Relaxed structures: Hf2Au3

Films of Hf2Au3 with (110) faces were cut to different thicknesses. Each has the bulk's composition, and bare surfaces. The in-plane lattice was held at the bulk's, and all atoms relaxed.

Hf2Au3 (I4/mmm), relaxed in PBEsol:
{"group": "I4/mmm", "cell": {"a": 3.464, "c": 15.349}, "sites": [["Au", "2a", 0, 0, 0], ["Au", "4e", 0, 0, 0.2004], ["Hf", "4e", 0, 0, 0.3931]]}

The (110) surface of Hf2Au3 (I4/mmm), 4.9 Å film, relaxed in r2SCAN:
10
Lattice="8.0929 -0.0106 0 -1.5025 4.7076 0 0 0 15.4493" pbc="T T F"
Au 4.413 1.408 6.344
Au 2.178 3.289 6.344
Hf 1.712 0.546 6.621
Hf 4.879 4.151 6.621
Au -0.751 2.354 6.745
Au 0 0 8.705
Hf 5.63 1.797 8.828
Hf 0.961 2.9 8.828
Au 2.929 0.935 9.105
Au 3.662 3.762 9.105

The (110) surface of Hf2Au3 (I4/mmm), 4.9 Å film, relaxed in PBEsol:
10
Lattice="8.0561 0.0003 0 -1.4893 4.6664 0 0 0 15.4493" pbc="T T F"
Au 4.391 1.401 6.374
Au 2.176 3.265 6.374
Hf 1.696 0.541 6.611
Hf 4.871 4.125 6.611
Au -0.745 2.333 6.759
Au 0 0 8.69
Hf 5.615 1.792 8.838
Hf 0.951 2.874 8.838
Au 2.92 0.932 9.076
Au 3.646 3.735 9.076

The (110) surface of Hf2Au3 (I4/mmm), 7.3 Å film, relaxed in r2SCAN:
15
Lattice="8.0929 -0.0106 0 -1.5025 4.7076 0 0 0 17.8985" pbc="T T F"
Au 4.43 1.414 6.371
Au 2.16 3.283 6.371
Hf 1.617 0.516 6.503
Hf 4.974 4.181 6.503
Au -0.751 2.354 6.788
Au 0 0 8.949
Au 2.908 0.928 8.949
Hf 5.669 1.809 8.949
Hf 0.922 2.888 8.949
Au 3.683 3.769 8.949
Au -0.751 2.354 11.11
Hf 1.617 0.516 11.396
Hf 4.974 4.181 11.396
Au 4.43 1.414 11.527
Au 2.16 3.283 11.527

The (110) surface of Hf2Au3 (I4/mmm), 7.3 Å film, relaxed in PBEsol:
15
Lattice="8.0561 0.0003 0 -1.4893 4.6664 0 0 0 17.8985" pbc="T T F"
Au 4.403 1.405 6.412
Au 2.164 3.261 6.412
Hf 1.61 0.514 6.521
Hf 4.957 4.153 6.521
Au -0.745 2.333 6.782
Au 0 0 8.949
Au 2.905 0.927 8.949
Hf 5.658 1.806 8.949
Hf 0.909 2.861 8.949
Au 3.662 3.74 8.949
Au -0.745 2.333 11.116
Hf 1.61 0.514 11.378
Hf 4.957 4.153 11.378
Au 4.403 1.405 11.487
Au 2.164 3.261 11.487

The (110) surface of Hf2Au3 (I4/mmm), 9.8 Å film, relaxed in r2SCAN:
20
Lattice="8.0929 -0.0106 0 -1.5025 4.7076 0 0 0 20.3478" pbc="T T F"
Au 4.413 1.408 6.294
Au 2.177 3.289 6.294
Hf 1.607 0.513 6.503
Hf 4.983 4.184 6.503
Au -0.751 2.354 6.673
Hf 5.714 1.824 8.818
Hf 0.876 2.873 8.818
Au 2.915 0.93 8.93
Au 3.676 3.767 8.93
Au 0 0 9.311
Au -0.751 2.354 11.037
Au 4.427 1.413 11.418
Au 2.164 3.284 11.418
Hf 1.627 0.519 11.529
Hf 4.963 4.178 11.529
Au 0 0 13.675
Hf 5.734 1.83 13.845
Hf 0.856 2.867 13.845
Au 2.929 0.935 14.053
Au 3.662 3.762 14.053

The (110) surface of Hf2Au3 (I4/mmm), 9.8 Å film, relaxed in PBEsol:
20
Lattice="8.0561 0.0003 0 -1.4893 4.6664 0 0 0 20.3478" pbc="T T F"
Au 4.387 1.4 6.352
Au 2.18 3.267 6.352
Hf 1.594 0.509 6.529
Hf 4.972 4.158 6.529
Au -0.745 2.333 6.687
Hf 5.695 1.818 8.833
Hf 0.872 2.849 8.833
Au 2.909 0.929 8.948
Au 3.657 3.738 8.948
Au 0 0 9.293
Au -0.745 2.333 11.055
Au 4.402 1.405 11.4
Au 2.165 3.262 11.4
Hf 1.617 0.516 11.515
Hf 4.95 4.151 11.515
Au 0 0 13.66
Hf 5.717 1.825 13.819
Hf 0.85 2.842 13.819
Au 2.925 0.933 13.996
Au 3.642 3.733 13.996
